Computed properties of MgCdHg2S4 (R3m)

This crystal was modelled from MgCdHg2Te4 (R3m; itself made from HgTe by substitution) by replacing Te by S.

How was it computed?
VASP relaxed the cell in r2SCAN, with PBE PAW potentials (Mg, S, Cd, Hg), a 450 eV cutoff, Gaussian smearing of 0.02 eV. A copy was also relaxed with the hybrid HSE06 (VASP) and PBEsol (VASP).

Computing times, on virtual CPUs of a shared Intel Xeon server
Method | k-points | One run
r2SCAN (VASP) | 7×7×7 | 4.9 min on 1 CPU
PBEsol (VASP) | 7×7×7 | 1.9 min on 1 CPU
HLE17 (VASP) | 7×7×7 | 5.4 min on 1 CPU
mBJ (VASP) | 7×7×7 | 4.7 min on 1 CPU
ωB97X (VASP) | 4×4×4 | 4.9 min on 12 CPUs
HSE06 (VASP) | 4×4×4 | 4.3 min on 16 CPUs
One run is the wall time to compute the 8-atom cell from scratch, at fixed geometry with those k-points, plus any analysis of its bands, orbitals and charges, which differs between methods. Semilocal runs correct the energies, forces and stresses of HSE06 (VASP) for a coarse k-mesh, and a single run's time leaves them out.

Spin-orbit coupling is left out of the properties listed below, though the crystal holds Hg. The formation energy's elemental references include the S8 molecule. The HSE06 k-mesh is coarse, which can put its gap about 0.05 eV off.

Where are the atoms?
{"space_group": "R3m (No. 160, hexagonal axes)", "abc_angstrom": [4.143, 4.143, 40.476], "angles": [90, 90, 120], "sites": [["Mg", "3a", 0, 0, 0.749], ["Cd", "3a", 0, 0, 0.002], ["S", "3a", 0, 0, 0.0651], ["S", "3a", 0, 0, 0.8094], ["S", "3a", 0, 0, 0.5616], ["S", "3a", 0, 0, 0.314], ["Hg", "3a", 0, 0, 0.4983], ["Hg", "3a", 0, 0, 0.2506]]}

What does the calculation predict?
Band gap (eV): r2SCAN gives 0.66, HSE06 gives 1.26, PBEsol gives 0.27
Formation energy (eV/atom): r2SCAN gives −0.702, HSE06 gives −0.673, PBEsol gives −0.590
Volume per atom (Å³): r2SCAN gives 25.07, HSE06 gives 25.07, PBEsol gives 24.58
Bulk modulus (GPa): r2SCAN gives 59, PBEsol gives 60

In r2SCAN the gap is direct; the valence edge is mainly S p; the conduction edge is mainly Hg s and S s. ωB97X typically makes a semiconductor's gap 4.2 eV too wide. The hybrid ωB97X in the program VASP disagrees on the band gap, giving 6.15 eV.

What is known of its stability?
At 0 K, PBEsol finds no imaginary vibration at the zone centre.